Relaxed structures: Cu2CdSiS4

In Cu2CdSiS4, one Cu atom in 8 was replaced by Ca or Fe. All runs used one cell of 32 atoms, in which the atoms and the lattice relaxed.

Ca substituting for Cu in Cu2CdSiS4 (Pmn21), 1 in 8, relaxed in r2SCAN:
32
Lattice="0.0126 6.4298 6.1633 -0.0054 -6.5835 6.3243 7.8279 -0.0657 6.2489" pbc="T T T"
Cu 1.972 1.111 3.151
S 2.141 -1.091 3.915
Cu 5.819 -1.246 6.232
Cd 4.119 2.41 6.244
Si 0.08 2.129 6.271
Ca 1.914 -1.187 6.686
S 5.986 0.896 7.056
S 1.915 1.44 7.132
S 1.596 -5.516 7.21
S 4.182 -2.453 7.26
Si 3.907 4.357 9.29
Cd 7.817 -2.404 9.373
Si 3.995 -2.289 9.365
Cu 5.857 1.041 9.362
Cu 2.041 1.097 9.434
S 3.968 2.288 9.887
S 3.921 -4.325 10.047
S 2.19 -1.198 9.98
S 5.608 5.394 10.123
S 5.669 -1.17 10.15
S 7.831 1.746 10.39
S 0.034 1.751 10.402
Cd 4.024 1.348 12.33
Cu 1.904 -1.178 12.364
Cu 5.699 -1.04 12.408
Si 7.713 -4.657 12.636
S 7.836 4.156 12.959
S 7.429 -2.609 13.203
S 3.844 -1.832 13.471
S 6.419 0.877 13.455
Cu 5.887 0.991 15.682
Cd 7.702 -2.491 15.777

Ca substituting for Cu in Cu2CdSiS4 (Pmn21), 1 in 8, relaxed in PBEsol:
32
Lattice="-0.0085 6.4261 6.1403 0.0061 -6.5096 6.2276 7.7712 -0.0501 6.1829" pbc="T T T"
Cu 1.966 1.116 3.103
S 2.119 -1.076 3.815
S 0.011 1.799 4.071
Cu 5.801 -1.189 6.135
Si 0.012 2.139 6.205
Cd 4.061 2.37 6.187
Ca 1.87 -1.079 6.533
S 5.943 0.897 7.009
S 1.663 -5.499 7.07
S 1.84 1.484 7.111
S 4.134 -2.265 7.196
Si 3.878 4.355 9.215
Cd 7.733 -2.358 9.273
Si 3.961 -2.2 9.328
Cu 5.822 1.062 9.284
Cu 2.003 1.104 9.362
S 3.933 2.262 9.805
S 3.905 -4.28 9.906
S 2.168 -1.118 9.966
S 5.571 5.411 10.033
S 5.651 -1.099 10.094
S 0.008 1.772 10.263
Cu 1.884 -1.175 12.282
Cu 5.795 -1.165 12.34
Cd 3.933 1.751 12.321
Si 7.683 -4.612 12.46
S 7.73 4.187 12.853
S 7.443 -2.571 13.085
S 6.196 0.916 13.234
S 3.837 -1.797 13.3
Cu 5.83 1.052 15.47
Cd 7.687 -2.386 15.644

Ca substituting for Cu in Cu2CdSiS4 (Pmn21), 1 in 8, relaxed in r2SCAN+rVV10:
32
Lattice="0.0129 6.3901 6.1239 -0.0027 -6.5576 6.2993 7.7953 -0.074 6.2186" pbc="T T T"
Cd 0 -2.334 3.113
Cu 1.966 1.091 3.138
S 2.124 -1.09 3.93
Cu 5.782 -1.253 6.201
Si 0.087 2.116 6.234
Cd 4.129 2.422 6.206
Ca 1.898 -1.172 6.703
S 5.954 0.877 7.021
S 1.931 1.455 7.089
S 1.597 -5.499 7.183
S 4.159 -2.477 7.204
Si 3.883 4.326 9.246
Si 3.982 -2.3 9.307
Cu 5.832 1.025 9.314
Cu 2.041 1.082 9.376
S 3.956 2.262 9.847
S 2.177 -1.202 9.913
S 3.902 -4.326 10
S 5.649 -1.179 10.09
S 5.583 5.364 10.068
S 0.041 1.721 10.34
S 7.798 1.719 10.329
Cu 1.886 -1.188 12.278
Cu 5.683 -1.07 12.338
Cd 4.021 1.304 12.271
Si 7.684 -4.654 12.578
S 7.797 4.133 12.888
S 7.387 -2.609 13.138
S 3.816 -1.808 13.409
S 6.417 0.837 13.392
Cu 5.861 0.973 15.598
Cd 7.661 -2.499 15.703

Fe substituting for Cu in Cu2CdSiS4 (Pmn21), 1 in 8, spin-polarized, relaxed in r2SCAN:
32
Lattice="-0.0051 6.4505 6.2346 0.0019 -6.461 6.2454 7.613 -0.0094 6.238" pbc="T T T"
Cd 0.01 -2.235 3.145
Cu 1.922 1.126 3.114
S 2.113 -1.026 3.964
S 0.002 1.872 4.14
Cu 5.729 -1.138 6.236
Fe 1.872 -1.132 6.293
Cd 3.804 2.235 6.256
S 1.7 -5.438 7.081
S 1.697 1.031 7.08
S 5.898 1.014 7.076
S 3.818 -1.893 7.252
Si 3.811 -2.075 9.403
Cu 1.913 1.12 9.36
Cu 5.698 1.116 9.357
Si 3.802 4.383 9.389
S 3.808 2.307 9.946
S 3.811 -4.149 9.959
S 2.103 -1.041 10.193
S 5.513 -1.04 10.198
S 5.504 5.418 10.19
S -0.002 1.877 10.377
Si 7.605 -4.426 12.522
Cu 1.892 -1.143 12.474
Cu 5.727 -1.136 12.478
Si 7.604 2.059 12.515
Cd 3.8 2.22 12.488
S 7.594 -2.345 13.093
S 7.608 4.134 13.071
S 5.905 1.021 13.314
S 3.809 -1.893 13.495
Cd 7.603 -2.264 15.637
Cu 5.697 1.113 15.595

Fe substituting for Cu in Cu2CdSiS4 (Pmn21), 1 in 8, spin-polarized, relaxed in PBEsol:
32
Lattice="-0.0038 6.397 6.1852 0.002 -6.4054 6.1938 7.5371 -0.0076 6.1884" pbc="T T T"
Cd 0.018 -2.218 3.121
Cu 1.905 1.109 3.092
S 2.076 -0.999 3.971
S 0.001 1.852 4.084
Fe 1.853 -1.123 6.238
Cu 5.668 -1.126 6.191
Cd 3.757 2.218 6.204
S 0.002 -2.279 6.795
S 1.705 -5.405 7.034
S 1.692 0.979 7.021
S 5.826 0.997 7.027
S 3.759 -1.849 7.164
Si 3.773 -2.056 9.327
Cu 1.895 1.104 9.272
Cu 5.641 1.105 9.28
Si 3.761 4.343 9.32
S 3.774 -4.137 9.879
S 3.768 2.259 9.865
S 2.068 -1.016 10.126
S 5.478 -1.016 10.124
S 5.465 5.387 10.12
S 0.002 1.856 10.27
Si 7.536 -4.381 12.42
Cu 1.875 -1.131 12.378
Cu 5.68 -1.12 12.381
Si 7.527 2.043 12.415
Cd 3.757 2.226 12.38
S 7.533 4.125 12.974
S 5.821 1.006 13.215
S 3.776 -1.87 13.369
Cd 7.53 -2.244 15.507
Cu 5.641 1.103 15.47

Fe substituting for Cu in Cu2CdSiS4 (Pmn21), 1 in 8, spin-polarized, relaxed in r2SCAN+rVV10:
32
Lattice="-0.005 6.4179 6.2161 0.0018 -6.4279 6.2265 7.5837 -0.009 6.2193" pbc="T T T"
Cd 0.009 -2.223 3.133
Cu 1.915 1.122 3.102
S 2.1 -1.018 3.955
S 0.002 1.86 4.125
Cu 5.707 -1.135 6.214
Cd 3.788 2.22 6.237
Fe 1.866 -1.128 6.271
S -0.004 4.129 6.814
S 1.699 -5.413 7.062
S 1.69 1.023 7.062
S 5.874 1.004 7.058
S 3.805 -1.88 7.23
Cu 1.906 1.118 9.33
Cu 5.676 1.112 9.327
Si 3.799 -2.064 9.377
Si 3.786 4.361 9.36
S 3.796 -4.134 9.932
S 3.794 2.289 9.916
S 2.094 -1.031 10.165
S 5.497 -1.031 10.171
S 5.483 5.395 10.163
S -0.002 1.864 10.345
Cu 1.885 -1.139 12.434
Cu 5.707 -1.132 12.44
Cd 3.783 2.21 12.447
Si 7.576 -4.404 12.485
Si 7.573 2.049 12.477
S 7.565 -2.327 13.056
S 5.876 1.014 13.277
S 3.795 -1.88 13.452
Cu 5.674 1.111 15.546
Cd 7.573 -2.248 15.591
